Relaxed structures: TiO2

The amount of La in TiO2 was varied, by putting it in place of one Ti atom in cells of 48, 24 and 12 atoms. In each cell the atoms and the lattice relaxed.

La substituting for Ti in TiO2 (P42/mnm), 6.25% La, relaxed in r2SCAN:
48
Lattice="4.6919 4.6887 6.0334 -4.602 4.6021 -6.036 -4.6955 -4.6921 6.0388" pbc="T T T"
O -3.572 3.602 -4.087
Ti -4.516 4.686 -2.917
Ti -2.309 2.166 -1.52
O -3.67 3.678 -1.448
O -3.126 1.332 -0.009
O -1.319 3.161 -0.008
Ti -4.462 4.612 -0.009
Ti -0.098 4.567 -0.011
O -3.673 3.676 1.434
O -3.828 -0.96 1.481
O -5.538 0.894 1.51
Ti -2.311 2.165 1.504
O 0.968 3.83 1.486
O -0.894 5.526 1.496
O -0.919 0.939 1.744
Ti -4.515 4.685 2.902
O -6.021 -1.486 3.031
O -1.464 -1.415 2.973
Ti -4.759 -0.12 3.011
O -3.193 1.336 2.987
O 1.415 1.464 3.008
O -1.326 3.203 2.988
Ti -0.062 4.568 3.003
O 1.501 6.026 3.031
O -3.571 3.602 4.072
Ti -2.273 -2.209 4.522
O -3.73 -0.863 4.528
O -5.589 0.836 4.521
Ti -2.339 2.178 4.468
Ti 2.309 2.376 4.461
O 0.866 3.729 4.537
O -0.847 5.579 4.504
O -0.911 0.909 4.585
O -3.122 -3.019 6.027
O -1.372 -1.361 6.021
O 1.386 1.393 6.033
O -3.303 1.576 6.027
O 3.057 3.148 6.023
O -1.517 3.33 6.028
La -4.37 4.404 6.029
Ti -0.103 4.566 6.024
Ti -2.257 -2.194 7.483
O -0.913 0.906 7.474
Ti 2.302 2.373 7.549
Ti -2.34 2.177 7.588
O -1.465 -1.416 9.084
O 1.418 1.467 9.054
O -0.919 0.938 10.312

La substituting for Ti in TiO2 (P42/mnm), 6.25% La, relaxed in PBEsol:
48
Lattice="4.672 4.6697 6.0016 -4.5938 4.5963 -6.0054 -4.6764 -4.6745 6.0089" pbc="T T T"
O -3.562 3.592 -4.056
Ti -2.298 2.161 -1.507
O -3.658 3.667 -1.442
O -3.134 1.328 -0.009
O -1.323 3.156 -0.009
Ti -4.451 4.595 -0.008
Ti -0.098 4.564 -0.011
O -3.661 3.666 1.427
O -3.819 -0.952 1.47
O -5.529 0.902 1.505
Ti -2.298 2.159 1.494
O 0.96 3.825 1.475
O -0.901 5.52 1.492
O -0.91 0.928 1.72
O -6 -1.482 3.018
O -1.457 -1.399 2.957
Ti -4.739 -0.11 2.997
O -3.186 1.33 2.969
O 1.405 1.464 2.988
O -1.325 3.189 2.97
Ti -0.064 4.56 2.985
O 1.489 6.002 3.018
Ti 0.074 0.076 3.106
O -3.562 3.593 4.041
Ti -2.331 2.175 4.449
Ti 2.293 2.362 4.439
Ti -2.275 -2.213 4.493
O -3.72 -0.851 4.508
O -5.577 0.848 4.495
O 0.855 3.72 4.516
O -0.858 5.568 4.478
O -0.909 0.907 4.566
O -3.127 -3.005 5.997
O -1.365 -1.358 5.989
O 1.386 1.393 5.999
O -3.308 1.575 5.997
O 3.047 3.154 5.992
O -1.528 3.323 5.996
La -4.34 4.378 5.998
Ti -0.101 4.563 5.991
Ti -2.246 -2.187 7.447
O -0.91 0.904 7.431
Ti -2.331 2.175 7.55
Ti 2.295 2.368 7.506
Ti 0.073 0.075 8.892
O -1.459 -1.401 9.038
O 1.408 1.468 9.014
O -0.91 0.927 10.275

La substituting for Ti in TiO2 (P42/mnm), 6.25% La, relaxed in r2SCAN+rVV10:
48
Lattice="4.6556 4.6544 6.0253 -4.5976 4.5969 -6.0257 -4.6561 -4.6549 6.0261" pbc="T T T"
O -3.559 3.585 -4.066
Ti -4.539 4.648 -2.916
Ti -2.282 2.165 -1.517
O -3.659 3.671 -1.449
O -3.138 1.329 -0.009
O -1.324 3.157 -0.008
Ti -4.468 4.567 -0.009
Ti -0.088 4.574 -0.009
O -3.66 3.671 1.432
O -3.813 -0.942 1.475
O -5.524 0.915 1.508
Ti -2.281 2.166 1.496
O 0.95 3.823 1.482
O -0.913 5.521 1.499
O -0.909 0.93 1.717
Ti -4.543 4.644 2.9
O -5.98 -1.466 3.03
O -1.447 -1.384 2.97
Ti -4.724 -0.073 3.005
O -3.181 1.329 2.977
O 1.4 1.463 2.989
O -1.324 3.188 2.979
Ti -0.067 4.581 3
O 1.475 5.983 3.031
O -3.56 3.587 4.049
Ti -2.279 -2.2 4.504
O -3.708 -0.833 4.523
O -5.568 0.867 4.507
Ti -2.309 2.181 4.459
Ti 2.268 2.348 4.474
O 0.843 3.714 4.531
O -0.87 5.567 4.498
O -0.903 0.908 4.577
O -3.123 -2.983 6.016
O -1.359 -1.35 6.015
O 1.378 1.388 6.016
O -3.303 1.571 6.016
O 3.024 3.15 6.014
O -1.531 3.324 6.018
La -4.325 4.365 6.018
Ti -0.088 4.578 6.014
Ti -2.262 -2.186 7.489
O -0.903 0.908 7.458
Ti 2.266 2.35 7.528
Ti -2.309 2.182 7.571
O 1.402 1.466 9.049
O -1.447 -1.384 9.064
O -0.908 0.93 10.317

La substituting for Ti in TiO2 (P42/mnm), 12.5% La, relaxed in r2SCAN:
24
Lattice="-4.5498 4.5869 -0.0066 -5.1505 -5.1878 -0.0255 4.8711 0.3127 6.1367" pbc="T T T"
La -0.297 0.04 0.049
O -6.297 2.783 0.015
O -2.839 1.473 0.071
O -4.048 -1.279 1.432
O -5.803 0.497 1.409
Ti -2.505 -2.555 1.516
Ti -2.399 2.239 1.719
O -3.57 3.759 1.87
O -0.823 1.131 2.012
O -1.724 -1.683 2.92
Ti -5.125 -0.583 2.915
O -3.522 -3.547 3.097
O -3.175 1.411 3.126
O -1.275 3.372 3.077
Ti 0.381 0.353 3.228
O -1.226 -3.883 4.142
O -3.955 -1.257 4.292
Ti -2.525 -2.463 4.514
O 0.954 -0.841 4.684
O -0.821 0.924 4.693
Ti -2.401 2.134 4.737
O -1.516 -1.544 5.944
Ti -0.253 -0.287 6.076
O -3.23 1.342 6.083

La substituting for Ti in TiO2 (P42/mnm), 12.5% La, relaxed in PBEsol:
24
Lattice="-4.5365 4.5787 -0.0081 -5.1268 -5.1699 -0.0291 4.8557 0.309 6.1048" pbc="T T T"
La -0.303 0.057 0.046
O -6.265 2.786 0.003
O -2.815 1.448 0.065
O -4.022 -1.268 1.422
O -5.775 0.507 1.394
Ti -2.487 -2.545 1.507
Ti -2.394 2.239 1.701
O -3.572 3.75 1.846
O -0.82 1.13 2.007
O -1.711 -1.672 2.909
Ti -5.103 -0.58 2.894
O -1.279 3.361 3.05
O -3.5 -3.53 3.074
O -3.166 1.408 3.107
Ti 0.383 0.352 3.208
O -1.216 -3.869 4.111
O -3.947 -1.25 4.276
Ti -2.512 -2.452 4.492
O 0.956 -0.843 4.657
O -0.819 0.921 4.668
Ti -2.388 2.131 4.709
O -1.513 -1.543 5.923
Ti -0.247 -0.29 6.043
O 1.315 -3.234 6.067

La substituting for Ti in TiO2 (P42/mnm), 12.5% La, relaxed in r2SCAN+rVV10:
24
Lattice="-4.5996 4.5988 0.0006 -4.8344 -4.8317 0.0421 4.6919 0.0925 6.1122" pbc="T T T"
La -0.319 0.309 0.012
O -2.999 1.399 0.046
O -6.121 2.97 0.062
O -3.813 -1.064 1.502
O -5.597 0.728 1.45
Ti -2.266 -2.381 1.565
Ti -2.558 2.212 1.704
O -3.708 3.699 1.783
O -1.015 1.042 2.061
O -1.53 -1.473 3.044
Ti -4.897 -0.303 2.967
O -3.402 -3.336 3.085
O -1.398 3.258 3.072
Ti 0.175 0.132 3.196
O -3.301 1.369 3.159
O -1.177 -3.718 4.114
O -3.839 -1.046 4.402
Ti -2.503 -2.298 4.567
O 0.956 -0.903 4.67
O -0.864 0.865 4.718
Ti -2.324 2.138 4.712
O -1.39 -1.585 6.05
Ti -0.109 -0.257 6.122
O -3.128 1.384 6.131

La substituting for Ti in TiO2 (P42/mnm), 12.5% La, relaxed in HSE06:
24
Lattice="-4.5177 4.5568 -0.0087 -5.2937 -5.3317 -0.0272 4.9296 0.3999 6.1133" pbc="T T T"
O -1.836 -1.872 0.044
La -0.326 -0.031 0.069
O -2.748 1.512 0.097
O -4.158 -1.391 1.421
O -5.892 0.363 1.398
Ti -2.606 -2.647 1.511
Ti -2.342 2.248 1.757
O -3.508 3.783 1.878
O -0.754 1.153 2.001
O -1.827 -1.791 2.886
Ti -5.224 -0.722 2.895
O -1.219 3.39 3.035
O -3.606 -3.637 3.099
O -3.12 1.433 3.119
Ti 0.446 0.417 3.223
O -1.322 -3.99 4.136
O -4.052 -1.372 4.27
Ti -2.583 -2.546 4.493
O 0.959 -0.811 4.669
O -0.792 0.941 4.675
Ti -2.406 2.112 4.752
O -1.549 -1.543 5.814
O 1.264 -3.254 6.046
Ti -0.303 -0.317 6.019

La substituting for Ti in TiO2 (P42/mnm), 25% La, spin-polarized, relaxed in r2SCAN:
12
Lattice="5.0647 0.5772 3.4922 0.581 5.0453 3.4803 -4.8312 -0.3558 3.1349" pbc="T T T"
O -0.987 0.847 2.053
O 1.621 1.651 2.942
Ti 0.433 0.38 3.299
La 4.993 0.642 3.531
O -0.744 1.081 4.665
Ti -2.041 2.404 5.079
Ti 3.139 3.089 5.461
O 1.534 4.122 5.453
O 2.056 2.064 6.732
O -1.284 2.935 6.689
O 3.98 3.917 6.793
O 1.771 4.366 8.208

La substituting for Ti in TiO2 (P42/mnm), 25% La, spin-polarized, relaxed in PBEsol:
12
Lattice="5.0203 0.495 3.4639 0.5299 4.9564 3.4148 -4.7904 -0.3332 3.1163" pbc="T T T"
O -1.091 0.756 2.084
O 1.539 1.601 2.821
O -2.92 1.424 3.213
Ti 0.432 0.306 3.288
O -0.712 1.059 4.616
Ti -2.029 2.361 4.991
O 1.459 4.025 5.326
Ti 3.044 2.996 5.421
La 0.166 0.363 6.629
O -1.239 2.749 6.651
O 3.916 3.823 6.732
O 1.732 4.268 8.146

La substituting for Ti in TiO2 (P42/mnm), 25% La, spin-polarized, relaxed in r2SCAN+rVV10:
12
Lattice="5.0195 0.5319 3.4749 0.5426 4.979 3.4567 -4.8011 -0.3358 3.1396" pbc="T T T"
O -1.028 0.808 2.048
O 1.577 1.636 2.943
Ti 0.405 0.345 3.288
La 4.954 0.635 3.51
O -0.785 1.029 4.647
Ti -2.041 2.382 5.06
Ti 3.096 3.024 5.428
O 1.494 4.051 5.406
O 2.02 2.019 6.729
O -1.245 2.888 6.675
O 3.934 3.83 6.775
O 1.723 4.292 8.175

La substituting for Ti in TiO2 (P42/mnm), 25% La, spin-polarized, relaxed in HSE06:
12
Lattice="5.1181 0.6562 3.4959 0.6514 5.1205 3.4925 -4.8545 -0.3914 3.0959" pbc="T T T"
O -0.896 0.924 2.021
O 1.699 1.682 2.949
Ti 0.478 0.449 3.285
La 0.571 5.061 3.539
O -0.67 1.155 4.67
Ti -2.019 2.427 5.067
Ti 3.207 3.189 5.461
O 1.61 4.22 5.494
O -1.349 3.048 6.648
O 2.118 2.111 6.684
O 4.043 4.025 6.779
O 1.837 4.445 8.18
